Relaxed structures: AgInSe2

In AgInSe2, every Se atom was replaced by S or Te. Each began in the structure of AgInSe2, and the atoms and the lattice relaxed within its symmetry.

AgInS2 (I-42d), held on the lattice of AgInSe2, relaxed in r2SCAN+D3(BJ):
{"group": "I-42d", "cell": {"a": 6.118, "c": 11.8}, "sites": [["Ag", "4a", 0, 0, 0], ["In", "4b", 0, 0, 0.5], ["S", "8d", 0.2293, 0.25, 0.625]]}
